Relaxed structures: Sn2ZnO3

In Sn2ZnO3, every Sn atom was replaced by Mg or Ge. Each began in the structure of Sn2ZnO3, and the atoms and the lattice relaxed within its symmetry.

Sn2ZnO3 (P21/m), relaxed in LDA (SIESTA):
{"group": "P2_1/m", "cell": {"a": 5.855, "b": 3.931, "c": 8.533, "beta": 99.9}, "sites": [["O", "2e", 0.1168, 0.25, 0.4282], ["O", "2e", 0.2546, 0.75, 0.2467], ["O", "2e", 0.4346, 0.25, 0.0888], ["Sn", "2e", 0.0921, 0.25, 0.1656], ["Sn", "2e", 0.4071, 0.25, 0.8273], ["Zn", "2e", 0.1496, 0.75, 0.4542]]}

Mg2ZnO3 (P21/m), relaxed in r2SCAN+rVV10 (VASP):
{"group": "P2_1/m", "cell": {"a": 6.006, "b": 4.23, "c": 6.008, "beta": 119.99}, "sites": [["Mg", "2e", 0.1662, 0.25, 0.1676], ["Mg", "2e", 0.4986, 0.25, 0.8324], ["O", "2e", 0.167, 0.75, 0.1632], ["O", "2e", 0.1688, 0.25, 0.5], ["O", "2e", 0.4962, 0.25, 0.1633], ["Zn", "2e", 0.1672, 0.75, 0.4999]]}

Mg2ZnO3 (started in P21/m), relaxed in rev-vdW-DF2 (VASP) (doubtful: it relaxed to a cell whose proportions differ from the given one's by over 8%):
{"group": "Cmcm", "cell": {"a": 10.477, "b": 6.047, "c": 4.283}, "sites": [["Mg", "8g", 0.1661, 0.1678, 0.25], ["O", "4c", 0, 0.3313, 0.25], ["O", "8g", 0.1685, 0.1643, 0.75], ["Zn", "4c", 0, 0.3327, 0.75]]}

Mg2ZnO3 (started in P21/m), relaxed in LDA (SIESTA):
{"group": "Cmcm", "cell": {"a": 10.346, "b": 5.976, "c": 4.211}, "sites": [["Mg", "8g", 0.1656, 0.1684, 0.25], ["O", "4c", 0, 0.3346, 0.25], ["O", "8g", 0.167, 0.1655, 0.75], ["Zn", "4c", 0, 0.3333, 0.75]]}

Ge2ZnO3 (P21/m), unstable to distortion according to a learned potential, relaxed in rev-vdW-DF2 (VASP):
{"group": "P2_1/m", "cell": {"a": 5.496, "b": 4.092, "c": 7.951, "beta": 94.16}, "sites": [["Ge", "2e", 0.1141, 0.25, 0.1656], ["Ge", "2e", 0.4243, 0.25, 0.8432], ["O", "2e", 0.1489, 0.25, 0.4225], ["O", "2e", 0.2406, 0.75, 0.2137], ["O", "2e", 0.4576, 0.25, 0.0951], ["Zn", "2e", 0.1589, 0.75, 0.4509]]}

Ge2ZnO3 (P21/m), unstable to distortion according to a learned potential, relaxed in LDA (SIESTA):
{"group": "P2_1/m", "cell": {"a": 5.216, "b": 3.976, "c": 7.721, "beta": 99.03}, "sites": [["Ge", "2e", 0.113, 0.25, 0.1679], ["Ge", "2e", 0.3991, 0.25, 0.8368], ["O", "2e", 0.1608, 0.25, 0.4342], ["O", "2e", 0.2584, 0.75, 0.2269], ["O", "2e", 0.4682, 0.25, 0.0992], ["Zn", "2e", 0.1743, 0.75, 0.4644]]}

Ge2ZnO3 (P21/m), held on the lattice of Sn2ZnO3, relaxed in r2SCAN+rVV10 (VASP):
{"group": "P2_1/m", "cell": {"a": 6.023, "b": 3.972, "c": 8.746, "beta": 95.95}, "sites": [["Ge", "2e", 0.1259, 0.25, 0.1529], ["Ge", "2e", 0.4456, 0.25, 0.85], ["O", "2e", 0.0817, 0.25, 0.3926], ["O", "2e", 0.2505, 0.75, 0.2129], ["O", "2e", 0.4392, 0.25, 0.0824], ["Zn", "2e", 0.0993, 0.75, 0.4131]]}

Ge2ZnO3 (P21/m), held on the lattice of Sn2ZnO3, relaxed in rev-vdW-DF2 (VASP):
{"group": "P2_1/m", "cell": {"a": 6.105, "b": 4.046, "c": 8.785, "beta": 95.05}, "sites": [["Ge", "2e", 0.1253, 0.25, 0.1558], ["Ge", "2e", 0.4487, 0.25, 0.8496], ["O", "2e", 0.0845, 0.25, 0.3966], ["O", "2e", 0.245, 0.75, 0.2147], ["O", "2e", 0.4381, 0.25, 0.0843], ["Zn", "2e", 0.1117, 0.75, 0.4201]]}

Ge2ZnO3 (P21/m), held on the lattice of Sn2ZnO3, relaxed in LDA (SIESTA):
{"group": "P2_1/m", "cell": {"a": 5.855, "b": 3.931, "c": 8.532, "beta": 99.91}, "sites": [["Ge", "2e", 0.1182, 0.25, 0.1518], ["Ge", "2e", 0.4327, 0.25, 0.8435], ["O", "2e", 0.0757, 0.25, 0.3953], ["O", "2e", 0.2534, 0.75, 0.2219], ["O", "2e", 0.4419, 0.25, 0.0851], ["Zn", "2e", 0.1067, 0.75, 0.419]]}
